Orthorhombic Rb2Pt3Te4 from first principles

This crystal was modelled from Cs2Pt3Te4 (Fmmm) by replacing Cs by Rb.

Structure relaxed by r2SCAN in our DFT code. Also run on that structure: the hybrid HSE06 (VASP). Relaxed separately: PBEsol (our DFT code) and the machine-learned potential PET-MAD-S 1.6.

Computing times, on virtual CPUs of a shared AMD EPYC server
Method | k-points | One run
r2SCAN (our DFT code) | 6×6×6 | 2.2 min on 1 CPU
r2SCAN (VASP) | 6×6×6 | not given
PBEsol (our DFT code) | 6×6×6 | 77 s on 1 CPU
SCAN (VASP) | 6×6×6 | not given
mTASK (VASP) | 6×6×6 | not given
DD-r2SCANH (VASP) | 3×3×3 | not given
HSE06 (VASP) | 3×3×3 | not given
PET-MAD-S 1.6 | n/a | 1.5 s on 1 CPU
One run is the wall time to compute the 9-atom cell from scratch, at fixed geometry with those k-points, plus any analysis of its bands, orbitals and charges, which differs between methods. One run of DD-r2SCANH (VASP) leaves out the run for its permittivity.

Spin-orbit coupling is left out of the properties listed below, though the crystal holds Pt and Te.

Property | Method and value
Band gap (eV) | r2SCAN gives 1.00, HSE06 gives 1.45, PBEsol gives 0.66
Formation energy (eV/atom) | r2SCAN gives −0.711, PBEsol gives −0.556, PET-MAD-S 1.6 gives −0.682
Volume per atom (Å³) | r2SCAN gives 32.57, PBEsol gives 31.04, PET-MAD-S 1.6 gives 32.19
Bulk modulus (GPa) | PBEsol gives 19, PET-MAD-S 1.6 gives 17
Harmonic-mean electron mass (m_e) | r2SCAN gives 0.488, PBEsol gives 0.447
Harmonic-mean hole mass (m_e) | PBEsol gives 0.37
Shear modulus (GPa) | PBEsol gives 7, PET-MAD-S 1.6 gives 9
Debye temperature from elasticity (K) | PBEsol gives 102, PET-MAD-S 1.6 gives 114

In r2SCAN the gap is indirect; the valence edge is mainly Te p and Pt d; the conduction edge is mainly Te p and Pt d. mTASK in the program VASP disagrees on the harmonic-mean electron mass, giving 0.718 m_e.

At 0 K, PBEsol finds no imaginary vibration at the zone centre.

data_Rb2Pt3Te4
_symmetry_space_group_name_H-M 'Fmmm'
_symmetry_Int_Tables_number 69
_cell_length_a 6.883
_cell_length_b 12.22
_cell_length_c 13.943
_cell_angle_alpha 90
_cell_angle_beta 90
_cell_angle_gamma 90
loop_
_atom_site_label
_atom_site_fract_x
_atom_site_fract_y
_atom_site_fract_z
Te1 0 0.1643 0.1218
Rb1 0 0 0.3659
Pt1 0 0 0
Pt2 0.25 0.25 0